Relaxed structures: InGa2AlSb4

Biaxial strain was applied to InGa2AlSb4 in the (100) plane. Positive strain is tensile. Indices refer to the conventional cell of the ordered crystal (Pmm2). On the tetragonal axes of the simpler crystal in which Al and Ga aren't told apart, (100) is of the type {100}. The atoms and the rest of the lattice relaxed, so that the only stress is the imposed one.

InGa2AlSb4 (Pmm2), -0.75% biaxial strain in the (100) plane, relaxed in PBEsol (VASP):
{"group": "Pmm2", "cell": {"a": 4.375, "b": 4.426, "c": 12.347}, "sites": [["Al", "1a", 0, 0, 0.0084], ["Ga", "1a", 0, 0, 0.4922], ["Ga", "1d", 0.5, 0.5, 0.2515], ["In", "1d", 0.5, 0.5, 0.7495], ["Sb", "1b", 0, 0.5, 0.1298], ["Sb", "1b", 0, 0.5, 0.611], ["Sb", "1c", 0.5, 0, 0.371], ["Sb", "1c", 0.5, 0, 0.8864]]}

InGa2AlSb4 (Pmm2), -1.5% biaxial strain in the (100) plane, relaxed in PBEsol (VASP):
{"group": "Pmm2", "cell": {"a": 4.342, "b": 4.45, "c": 12.253}, "sites": [["Al", "1a", 0, 0, 0.009], ["Ga", "1a", 0, 0, 0.4927], ["Ga", "1d", 0.5, 0.5, 0.2521], ["In", "1d", 0.5, 0.5, 0.7501], ["Sb", "1b", 0, 0.5, 0.1293], ["Sb", "1b", 0, 0.5, 0.6103], ["Sb", "1c", 0.5, 0, 0.3705], ["Sb", "1c", 0.5, 0, 0.8859]]}

InGa2AlSb4 (Pmm2), -2.25% biaxial strain in the (100) plane, relaxed in PBEsol (VASP):
{"group": "Pmm2", "cell": {"a": 4.309, "b": 4.475, "c": 12.16}, "sites": [["Al", "1a", 0, 0, 0.0097], ["Ga", "1a", 0, 0, 0.4933], ["Ga", "1d", 0.5, 0.5, 0.2527], ["In", "1d", 0.5, 0.5, 0.7507], ["Sb", "1b", 0, 0.5, 0.1287], ["Sb", "1b", 0, 0.5, 0.6096], ["Sb", "1c", 0.5, 0, 0.37], ["Sb", "1c", 0.5, 0, 0.8853]]}

InGa2AlSb4 (Pmm2), -2.25% biaxial strain in the (100) plane, other dimensions held, relaxed in PBEsol (VASP):
{"group": "Pmm2", "cell": {"a": 4.309, "b": 4.404, "c": 12.16}, "sites": [["Al", "1a", 0, 0, 0.0091], ["Ga", "1a", 0, 0, 0.4926], ["Ga", "1d", 0.5, 0.5, 0.2521], ["In", "1d", 0.5, 0.5, 0.75], ["Sb", "1b", 0, 0.5, 0.1295], ["Sb", "1b", 0, 0.5, 0.6102], ["Sb", "1c", 0.5, 0, 0.3706], ["Sb", "1c", 0.5, 0, 0.8861]]}
